Relaxed structures: Nb3Sn

In Nb3Sn, one Sn atom in 8 was replaced by Al, As or In. All runs used one cell of 32 atoms, in which the atoms and the lattice relaxed.

Al substituting for Sn in Nb3Sn (Pm-3n), 1 in 8, relaxed in r2SCAN (VASP):
{"group": "Im-3", "cell": {"a": 10.575}, "sites": [["Al", "2a", 0, 0, 0], ["Nb", "24g", 0, 0.1223, 0.2439], ["Nb", "24g", 0, 0.3756, 0.2506], ["Sn", "6b", 0, 0, 0.5], ["Sn", "8c", 0.25, 0.25, 0.25]]}

Al substituting for Sn in Nb3Sn (Pm-3n), 1 in 8, relaxed in PBEsol (VASP):
{"group": "Im-3", "cell": {"a": 10.484}, "sites": [["Al", "2a", 0, 0, 0], ["Nb", "24g", 0, 0.1225, 0.2445], ["Nb", "24g", 0, 0.3759, 0.2503], ["Sn", "6b", 0, 0, 0.5], ["Sn", "8c", 0.25, 0.25, 0.25]]}

As substituting for Sn in Nb3Sn (Pm-3n), 1 in 8, relaxed in r2SCAN (VASP):
{"group": "Im-3", "cell": {"a": 10.561}, "sites": [["As", "2a", 0, 0, 0], ["Nb", "24g", 0, 0.123, 0.243], ["Nb", "24g", 0, 0.3758, 0.2512], ["Sn", "6b", 0, 0, 0.5], ["Sn", "8c", 0.25, 0.25, 0.25]]}

As substituting for Sn in Nb3Sn (Pm-3n), 1 in 8, relaxed in PBEsol (VASP):
{"group": "Im-3", "cell": {"a": 10.47}, "sites": [["As", "2a", 0, 0, 0], ["Nb", "24g", 0, 0.1229, 0.2431], ["Nb", "24g", 0, 0.3762, 0.2511], ["Sn", "6b", 0, 0, 0.5], ["Sn", "8c", 0.25, 0.25, 0.25]]}

In substituting for Sn in Nb3Sn (Pm-3n), 1 in 8, relaxed in r2SCAN (VASP):
{"group": "Im-3", "cell": {"a": 10.605}, "sites": [["In", "2a", 0, 0, 0], ["Nb", "24g", 0, 0.1251, 0.2511], ["Nb", "24g", 0, 0.3744, 0.2497], ["Sn", "6b", 0, 0, 0.5], ["Sn", "8c", 0.25, 0.25, 0.25]]}

In substituting for Sn in Nb3Sn (Pm-3n), 1 in 8, relaxed in PBEsol (VASP):
{"group": "Im-3", "cell": {"a": 10.511}, "sites": [["In", "2a", 0, 0, 0], ["Nb", "24g", 0, 0.1255, 0.2509], ["Nb", "24g", 0, 0.374, 0.2497], ["Sn", "6b", 0, 0, 0.5], ["Sn", "8c", 0.25, 0.25, 0.25]]}
